Relaxed structures: MgCdZnO3

One point defect at a time was put into MgCdZnO3: Zn-on-Mg antisite; Cd vacancy; Zn-on-Cd antisite. The perfect cell has 48 atoms. Its lattice was held, and the atoms relaxed.

A neutral Zn-on-Mg antisite in MgCdZnO3 (P63mc), 48-atom cell, relaxed in r2SCAN:
{"group": "P3m1", "cell": {"a": 6.668, "c": 16.464}, "sites": [["Cd", "1a", 0, 0, 0.4963], ["Cd", "1b", "1/3", "2/3", 0.9964], ["Cd", "3d", 0.3325, 0.1662, 0.9963], ["Cd", "3d", 0.5002, 0.0004, 0.4963], ["Mg", "1b", "1/3", "2/3", 0.3275], ["Mg", "3d", 0.0018, 0.5009, 0.8271], ["Mg", "3d", 0.3334, 0.1667, 0.3275], ["O", "1a", 0, 0, 0.0541], ["O", "1a", 0, 0, 0.3621], ["O", "1a", 0, 0, 0.7079], ["O", "1b", "1/3", "2/3", 0.2083], ["O", "1b", "1/3", "2/3", 0.5534], ["O", "1b", "1/3", "2/3", 0.8621], ["O", "3d", 0.0003, 0.5001, 0.7081], ["O", "3d", 0.3331, 0.1666, 0.5539], ["O", "3d", 0.3335, 0.1667, 0.2083], ["O", "3d", 0.3352, 0.1676, 0.8621], ["O", "3d", 0.5, 0, 0.3621], ["O", "3d", 0.5001, 0.0002, 0.0537], ["Zn", "1a", 0, 0, 0.1721], ["Zn", "1a", 0, 0, 0.8276], ["Zn", "1b", "1/3", "2/3", 0.6715], ["Zn", "3d", 0.3342, 0.1671, 0.6721], ["Zn", "3d", 0.5, 0, 0.1718]]}

A neutral Zn-on-Mg antisite in MgCdZnO3 (P63mc), 48-atom cell, relaxed in PBEsol:
{"group": "P3m1", "cell": {"a": 6.665, "c": 16.424}, "sites": [["Cd", "1a", 0, 0, 0.4961], ["Cd", "1b", "1/3", "2/3", 0.9964], ["Cd", "3d", 0.3324, 0.1662, 0.9962], ["Cd", "3d", 0.5002, 0.0005, 0.4962], ["Mg", "1b", "1/3", "2/3", 0.328], ["Mg", "3d", 0.0019, 0.501, 0.8276], ["Mg", "3d", 0.3334, 0.1667, 0.328], ["O", "1a", 0, 0, 0.0539], ["O", "1a", 0, 0, 0.3624], ["O", "1a", 0, 0, 0.7078], ["O", "1b", "1/3", "2/3", 0.2079], ["O", "1b", "1/3", "2/3", 0.5531], ["O", "1b", "1/3", "2/3", 0.8625], ["O", "3d", 0.0003, 0.5001, 0.7077], ["O", "3d", 0.333, 0.1665, 0.5537], ["O", "3d", 0.3335, 0.1667, 0.208], ["O", "3d", 0.3343, 0.1671, 0.8623], ["O", "3d", 0.5, 0, 0.3624], ["O", "3d", 0.5001, 0.0003, 0.0534], ["Zn", "1a", 0, 0, 0.1721], ["Zn", "1a", 0, 0, 0.828], ["Zn", "1b", "1/3", "2/3", 0.6714], ["Zn", "3d", 0.3342, 0.1671, 0.6721], ["Zn", "3d", 0.5, 0.0001, 0.1717]]}

A neutral Zn-on-Mg antisite in MgCdZnO3 (P63mc), 48-atom cell, relaxed in r2SCAN+rVV10:
{"group": "P3m1", "cell": {"a": 6.643, "c": 16.44}, "sites": [["Cd", "1a", 0, 0, 0.4961], ["Cd", "1b", "1/3", "2/3", 0.9962], ["Cd", "3d", 0.3325, 0.1662, 0.996], ["Cd", "3d", 0.5002, 0.0004, 0.4961], ["Mg", "1b", "1/3", "2/3", 0.3275], ["Mg", "3d", 0.0017, 0.5009, 0.8271], ["Mg", "3d", 0.3334, 0.1667, 0.3275], ["O", "1a", 0, 0, 0.0542], ["O", "1a", 0, 0, 0.3621], ["O", "1a", 0, 0, 0.708], ["O", "1b", "1/3", "2/3", 0.2084], ["O", "1b", "1/3", "2/3", 0.5536], ["O", "1b", "1/3", "2/3", 0.8622], ["O", "3d", 0.0003, 0.5002, 0.7082], ["O", "3d", 0.3331, 0.1666, 0.5541], ["O", "3d", 0.3334, 0.1667, 0.2084], ["O", "3d", 0.3353, 0.1676, 0.8621], ["O", "3d", 0.5, 0, 0.3621], ["O", "3d", 0.5001, 0.0002, 0.0538], ["Zn", "1a", 0, 0, 0.1721], ["Zn", "1a", 0, 0, 0.8276], ["Zn", "1b", "1/3", "2/3", 0.6715], ["Zn", "3d", 0.3342, 0.1671, 0.6721], ["Zn", "3d", 0.5, 0, 0.1718]]}

A neutral Cd vacancy in MgCdZnO3 (P63mc), 48-atom cell, spin-polarized, relaxed in r2SCAN:
{"group": "P3m1", "cell": {"a": 6.668, "c": 16.464}, "sites": [["Cd", "1c", "2/3", "1/3", 0.4954], ["Cd", "3d", 0.1644, 0.3287, 0.4982], ["Cd", "3d", 0.5013, 0.0027, 0.9951], ["Mg", "1a", 0, 0, 0.3288], ["Mg", "1c", "2/3", "1/3", 0.8274], ["Mg", "3d", 0.0009, 0.5004, 0.3281], ["Mg", "3d", 0.1658, 0.3316, 0.8281], ["O", "1a", 0, 0, 0.2094], ["O", "1a", 0, 0, 0.5593], ["O", "1a", 0, 0, 0.8442], ["O", "1c", "2/3", "1/3", 0.0544], ["O", "1c", "2/3", "1/3", 0.3616], ["O", "1c", "2/3", "1/3", 0.7073], ["O", "3d", 0.0012, 0.5006, 0.2087], ["O", "3d", 0.1664, 0.3329, 0.3635], ["O", "3d", 0.1695, 0.339, 0.0541], ["O", "3d", 0.17, 0.3399, 0.7069], ["O", "3d", 0.5002, 0.0005, 0.862], ["O", "3d", 0.5005, 0.001, 0.5531], ["Zn", "1a", 0, 0, 0.6802], ["Zn", "1c", "2/3", "1/3", 0.1723], ["Zn", "3d", 0.0003, 0.5001, 0.6717], ["Zn", "3d", 0.1653, 0.3305, 0.1708]]}

A neutral Cd vacancy in MgCdZnO3 (P63mc), 48-atom cell, spin-polarized, relaxed in PBEsol:
{"group": "P3m1", "cell": {"a": 6.665, "c": 16.424}, "sites": [["Cd", "1c", "2/3", "1/3", 0.4944], ["Cd", "3d", 0.0005, 0.5003, 0.9971], ["Cd", "3d", 0.1631, 0.3261, 0.4988], ["Mg", "1a", 0, 0, 0.3291], ["Mg", "1c", "2/3", "1/3", 0.829], ["Mg", "3d", 0.0015, 0.5008, 0.3282], ["Mg", "3d", 0.1672, 0.3344, 0.8287], ["O", "1a", 0, 0, 0.2091], ["O", "1a", 0, 0, 0.562], ["O", "1a", 0, 0, 0.8374], ["O", "1c", "2/3", "1/3", 0.0541], ["O", "1c", "2/3", "1/3", 0.3613], ["O", "1c", "2/3", "1/3", 0.7074], ["O", "3d", 0.0014, 0.5007, 0.208], ["O", "3d", 0.1664, 0.3329, 0.3644], ["O", "3d", 0.1669, 0.3338, 0.0525], ["O", "3d", 0.1715, 0.3429, 0.7064], ["O", "3d", 0.5002, 0.0005, 0.8633], ["O", "3d", 0.5008, 0.0016, 0.5524], ["Zn", "1a", 0, 0, 0.6846], ["Zn", "1c", "2/3", "1/3", 0.1726], ["Zn", "3d", 0.1649, 0.3297, 0.1689], ["Zn", "3d", 0.5002, 0.0004, 0.6714]]}

A neutral Cd vacancy in MgCdZnO3 (P63mc), 48-atom cell, spin-polarized, relaxed in r2SCAN+rVV10:
{"group": "P3m1", "cell": {"a": 6.643, "c": 16.44}, "sites": [["Cd", "1c", "2/3", "1/3", 0.495], ["Cd", "3d", 0.1644, 0.3287, 0.498], ["Cd", "3d", 0.5012, 0.0025, 0.995], ["Mg", "1a", 0, 0, 0.3288], ["Mg", "1c", "2/3", "1/3", 0.8275], ["Mg", "3d", 0.001, 0.5005, 0.3279], ["Mg", "3d", 0.1657, 0.3315, 0.8285], ["O", "1a", 0, 0, 0.2094], ["O", "1a", 0, 0, 0.5595], ["O", "1a", 0, 0, 0.8454], ["O", "1c", "2/3", "1/3", 0.0546], ["O", "1c", "2/3", "1/3", 0.3614], ["O", "1c", "2/3", "1/3", 0.7075], ["O", "3d", 0.0015, 0.5008, 0.2086], ["O", "3d", 0.1665, 0.333, 0.3635], ["O", "3d", 0.1683, 0.3366, 0.0536], ["O", "3d", 0.1698, 0.3397, 0.7072], ["O", "3d", 0.5003, 0.0005, 0.8621], ["O", "3d", 0.5006, 0.0011, 0.5533], ["Zn", "1a", 0, 0, 0.6801], ["Zn", "1c", "2/3", "1/3", 0.1723], ["Zn", "3d", 0.0003, 0.5001, 0.6718], ["Zn", "3d", 0.1652, 0.3304, 0.1704]]}

A neutral Zn-on-Cd antisite in MgCdZnO3 (P63mc), 48-atom cell, relaxed in r2SCAN:
{"group": "P3m1", "cell": {"a": 6.668, "c": 16.464}, "sites": [["Cd", "1c", "2/3", "1/3", 0.4963], ["Cd", "3d", 0.0013, 0.5006, 0.9972], ["Cd", "3d", 0.1672, 0.3344, 0.4962], ["Mg", "1a", 0, 0, 0.3269], ["Mg", "1c", "2/3", "1/3", 0.8285], ["Mg", "3d", 0.001, 0.5005, 0.3253], ["Mg", "3d", 0.1651, 0.3302, 0.8316], ["O", "1a", 0, 0, 0.2074], ["O", "1a", 0, 0, 0.5537], ["O", "1a", 0, 0, 0.875], ["O", "1c", "2/3", "1/3", 0.0534], ["O", "1c", "2/3", "1/3", 0.3604], ["O", "1c", "2/3", "1/3", 0.7092], ["O", "3d", 0.003, 0.5015, 0.205], ["O", "3d", 0.1547, 0.3093, 0.0478], ["O", "3d", 0.1656, 0.3311, 0.7113], ["O", "3d", 0.1669, 0.3338, 0.3612], ["O", "3d", 0.5, 0, 0.5548], ["O", "3d", 0.5003, 0.0006, 0.8632], ["Zn", "1a", 0, 0, 0.6722], ["Zn", "1a", 0, 0, 0.9989], ["Zn", "1c", "2/3", "1/3", 0.1709], ["Zn", "3d", 0.0009, 0.5004, 0.6738], ["Zn", "3d", 0.1646, 0.3291, 0.1674]]}

A neutral Zn-on-Cd antisite in MgCdZnO3 (P63mc), 48-atom cell, relaxed in PBEsol:
{"group": "P3m1", "cell": {"a": 6.665, "c": 16.424}, "sites": [["Cd", "1c", "2/3", "1/3", 0.4961], ["Cd", "3d", 0.0016, 0.5008, 0.9972], ["Cd", "3d", 0.1672, 0.3344, 0.4961], ["Mg", "1a", 0, 0, 0.3274], ["Mg", "1c", "2/3", "1/3", 0.829], ["Mg", "3d", 0.0009, 0.5005, 0.3258], ["Mg", "3d", 0.1651, 0.3302, 0.8319], ["O", "1a", 0, 0, 0.2071], ["O", "1a", 0, 0, 0.5534], ["O", "1a", 0, 0, 0.8752], ["O", "1c", "2/3", "1/3", 0.0529], ["O", "1c", "2/3", "1/3", 0.3608], ["O", "1c", "2/3", "1/3", 0.7088], ["O", "3d", 0.0029, 0.5014, 0.2047], ["O", "3d", 0.1547, 0.3095, 0.0477], ["O", "3d", 0.1656, 0.3312, 0.7108], ["O", "3d", 0.1669, 0.3338, 0.3616], ["O", "3d", 0.5, 0.0001, 0.5546], ["O", "3d", 0.5003, 0.0006, 0.8635], ["Zn", "1a", 0, 0, 0.6721], ["Zn", "1a", 0, 0, 0.9987], ["Zn", "1c", "2/3", "1/3", 0.1708], ["Zn", "3d", 0.0008, 0.5004, 0.6737], ["Zn", "3d", 0.1646, 0.3293, 0.1674]]}

A neutral Zn-on-Cd antisite in MgCdZnO3 (P63mc), 48-atom cell, relaxed in r2SCAN+rVV10:
{"group": "P3m1", "cell": {"a": 6.643, "c": 16.44}, "sites": [["Cd", "1c", "2/3", "1/3", 0.496], ["Cd", "3d", 0.0013, 0.5007, 0.997], ["Cd", "3d", 0.1672, 0.3345, 0.496], ["Mg", "1a", 0, 0, 0.3269], ["Mg", "1c", "2/3", "1/3", 0.8285], ["Mg", "3d", 0.001, 0.5005, 0.3253], ["Mg", "3d", 0.165, 0.3301, 0.8316], ["O", "1a", 0, 0, 0.2075], ["O", "1a", 0, 0, 0.5538], ["O", "1a", 0, 0, 0.8751], ["O", "1c", "2/3", "1/3", 0.0535], ["O", "1c", "2/3", "1/3", 0.3604], ["O", "1c", "2/3", "1/3", 0.7092], ["O", "3d", 0.0031, 0.5015, 0.2051], ["O", "3d", 0.1546, 0.3093, 0.048], ["O", "3d", 0.1655, 0.3311, 0.7114], ["O", "3d", 0.1669, 0.3338, 0.3613], ["O", "3d", 0.5, 0.0001, 0.555], ["O", "3d", 0.5003, 0.0007, 0.8632], ["Zn", "1a", 0, 0, 0.6721], ["Zn", "1a", 0, 0, 0.9987], ["Zn", "1c", "2/3", "1/3", 0.171], ["Zn", "3d", 0.0009, 0.5005, 0.6738], ["Zn", "3d", 0.1646, 0.3292, 0.1674]]}
